Relaxed structures: In2Si2O7

Biaxial strain was applied to In2Si2O7 in the (001) plane. Positive strain is tensile. The atoms and the rest of the lattice relaxed, so that the only stress is the imposed one.

In2Si2O7 (C2/m), -2% biaxial strain in the (001) plane, relaxed in PBEsol (VASP):
{"group": "C2/m", "cell": {"a": 6.501, "b": 8.486, "c": 4.821, "beta": 101.77}, "sites": [["In", "4g", 0, 0.3062, 0], ["O", "2c", 0, 0, 0.5], ["O", "4i", 0.1058, 0.5, 0.2828], ["O", "8j", 0.2391, 0.1593, 0.2233], ["Si", "4i", 0.2272, 0, 0.4137]]}
